Relaxed structures: Ta2NbC3

The amount of Mn in Ta2NbC3 was varied, by putting it in place of one Ta atom in cells of 30 and 12 atoms. In each cell the atoms and the lattice relaxed.

Mn substituting for Ta in Ta2NbC3 (Immm), 10% Mn, spin-polarized, relaxed in PBE (VASP):
30
Lattice="4.7334 2.2283 -4.7372 4.7334 2.2283 4.7372 6.3198 -4.4747 0" pbc="T T T"
Ta 9.472 -0.011 -3.195
C 9.472 -2.241 -3.139
Ta 6.273 -0.012 -3.141
C 6.312 2.226 -3.142
Ta 7.868 -2.229 -1.571
Ta 11.045 -2.206 -1.57
C 4.732 -0.04 -1.596
C 7.887 -0.012 -1.6
C 11.057 -0.01 -1.6
Ta 7.899 2.184 -1.57
C 6.291 -2.239 -0.025
C 9.472 -2.242 -0.003
Nb 3.169 -0.007 -0.008
Nb 6.271 -0.001 -0.028
Nb 9.472 -0.011 0.02
Nb 12.673 -0.021 -0.028
C 6.312 2.226 0
C 9.472 2.221 -0.003
Ta 7.937 -2.239 1.596
Ta 11.046 -2.237 1.579
C 4.739 -0.009 1.598
C 7.927 -0.01 1.627
C 11.017 -0.012 1.627
Ta 7.898 2.215 1.579
C 9.478 -2.21 3.141
C 6.312 2.226 3.143
Ta 6.343 -0.021 3.166
Mn 9.472 -0.011 3.176
Nb 11.042 -2.243 4.73
C 7.919 -0.011 4.712

Mn substituting for Ta in Ta2NbC3 (Immm), 25% Mn, spin-polarized, relaxed in PBE (VASP):
12
Lattice="3.144 4.4521 0 3.1252 -4.4388 0 -1.572 -2.226 -4.7119" pbc="T T T"
Nb 1.563 -2.219 -4.704
Ta 3.135 0.007 -3.158
C 0.024 -2.217 -3.09
C 3.101 -2.222 -3.09
Ta 0 0 -3.118
Mn 1.563 -2.219 -1.557
C 1.56 -0.033 -1.586
C 4.709 0.047 -1.586
Ta 1.572 2.226 -1.566
C 3.106 -2.223 -0.033
Nb 0 0 -0.037
C 3.164 2.236 -0.033
